Crystal record: Rb2KPdCl2F4 (I4/m)

Rb2KPdCl2F4 was modelled from Rb2KPdF6 (I4/m) by replacing 33.3% of the F by Cl in an ordered pattern.

Method
r2SCAN: meta-GGA DFT, gave the structure
HSE06: hybrid DFT, relaxed for itself

Computing times, on virtual CPUs of a shared AMD EPYC server
Method | k-points | One run
r2SCAN | 7×7×7 | 76 s on 1 CPU
HSE06 | 7×7×7 | 36 s on 12 CPUs
One run is the wall time to compute the 10-atom cell from scratch, at fixed geometry with those k-points, plus any analysis of its bands, orbitals and charges, which differs between methods.

A machine-learned potential finds that this structure, once disturbed, distorts and gains at least 23 meV per atom. HSE06 tends to make a metal's bands too wide and its moments too large, so a GGA is often nearer to measurement. The density of states is a broadened average over interpolated bands, and can be 20% or more from the value at the Fermi level itself.

Properties
Property | Method and value
Formation energy (eV/atom) | r2SCAN gives −2.120, HSE06 gives −1.973
Volume per atom (Å³) | r2SCAN gives 22.35, HSE06 gives 22.95
Density of states within 0.4 eV of E_F (states/eV per atom) | r2SCAN gives 0.28, HSE06 gives 0.27

It has no band gap in r2SCAN, and the states at the Fermi level are mainly Pd d and Cl p. It has none in HSE06 either. PBEsol+DMFT in the program w2dynamics has no result, as its Monte Carlo chains stayed in different states.

Stability
At 0 K, r2SCAN finds it unstable, with imaginary vibration at the zone centre (down to 43i cm⁻¹).

Structure
The crystal is tetragonal (I4/m). Its primitive cell in JSON:
{"lattice_angstrom": [[-3.2026, 3.2026, 5.4484], [3.2026, -3.2026, 5.4484], [3.2026, 3.2026, -5.4484]], "species": ["Cl", "Cl", "F", "F", "F", "F", "K", "Rb", "Rb", "Pd"], "fractional": [[0.2676, 0.2676, 0.0], [0.7324, 0.7324, 0.0], [0.3489, 0.2305, 0.5794], [0.6511, 0.7695, 0.4206], [0.2305, 0.6511, 0.8816], [0.7695, 0.3489, 0.1184], [0.0, 0.0, 0.0], [0.75, 0.25, 0.5], [0.25, 0.75, 0.5], [0.5, 0.5, 0.0]]}